Relaxed structures: Ta3Co4Ge2Si2

In Ta3Co4Ge2Si2, a fraction x of the Ta atoms was replaced by Hf. Every composition used one cell of 11 atoms with 3 of these sites, and the atoms and the lattice relaxed.

HfTa2Co4Ge2Si2 (Immm), relaxed in PBEsol:
{"group": "Immm", "cell": {"a": 3.694, "b": 6.406, "c": 12.38}, "sites": [["Co", "8l", 0, 0.2978, 0.3198], ["Ge", "4h", 0, 0.1981, 0.5], ["Hf", "2a", 0, 0, 0], ["Si", "4i", 0, 0, 0.2155], ["Ta", "4j", 0, 0.5, 0.1295]]}

Hf2TaCo4Ge2Si2 (Imm2), relaxed in PBEsol:
{"group": "Imm2", "cell": {"a": 3.711, "b": 6.426, "c": 12.522}, "sites": [["Co", "4d", 0, 0.2976, 0.679], ["Co", "4d", 0, 0.3002, 0.3199], ["Ge", "4d", 0, 0.1989, 0.5013], ["Hf", "2a", 0, 0, 0.9999], ["Hf", "2b", 0, 0.5, 0.8708], ["Si", "2a", 0, 0, 0.2148], ["Si", "2a", 0, 0, 0.7836], ["Ta", "2b", 0, 0.5, 0.1305]]}

Hf3Co4Ge2Si2 (Immm), relaxed in PBEsol:
{"group": "Immm", "cell": {"a": 3.727, "b": 6.454, "c": 12.662}, "sites": [["Co", "8l", 0, 0.3007, 0.3209], ["Ge", "4h", 0, 0.2001, 0.5], ["Hf", "2a", 0, 0, 0], ["Hf", "4j", 0, 0.5, 0.13], ["Si", "4i", 0, 0, 0.2153]]}
